Relaxed structures: AuAlTe2

In AuAlTe2, one Al atom in 7 was replaced by Hg or Pb. All runs used one cell of 28 atoms, in which the atoms and the lattice relaxed.

Hg substituting for Al in AuAlTe2 (R3m), 1 in 7, relaxed in PBEsol (VASP):
{"group": "R3", "cell": {"a": 11.75, "c": 21.314}, "sites": [["Al", "9b", 0.0426, 0.8035, 0.5887], ["Al", "9b", 0.1493, 0.4303, 0.921], ["Au", "3a", 0, 0, 0.4473], ["Au", "9b", 0.0485, 0.8075, 0.1096], ["Au", "9b", 0.1413, 0.4301, 0.4328], ["Hg", "3a", 0, 0, 0.9199], ["Te", "3a", 0, 0, 0.3055], ["Te", "3a", 0, 0, 0.7923], ["Te", "9b", 0.0508, 0.7987, 0.9743], ["Te", "9b", 0.0531, 0.8114, 0.4677], ["Te", "9b", 0.1376, 0.4272, 0.3012], ["Te", "9b", 0.1429, 0.4285, 0.7997]]}

Pb substituting for Al in AuAlTe2 (R3m), 1 in 7, relaxed in PBEsol (VASP):
{"group": "R3", "cell": {"a": 11.868, "c": 21.112}, "sites": [["Al", "9b", 0.041, 0.231, 0.4655], ["Al", "9b", 0.1399, 0.6995, 0.7946], ["Au", "3a", 0, 0, 0.282], ["Au", "9b", 0.0474, 0.2357, 0.9313], ["Au", "9b", 0.1395, 0.7146, 0.2741], ["Pb", "3a", 0, 0, 0.7672], ["Te", "3a", 0, 0, 0.4163], ["Te", "3a", 0, 0, 0.9083], ["Te", "9b", 0.0366, 0.2345, 0.0783], ["Te", "9b", 0.0469, 0.2364, 0.5881], ["Te", "9b", 0.1069, 0.7263, 0.4104], ["Te", "9b", 0.1466, 0.7151, 0.9164]]}
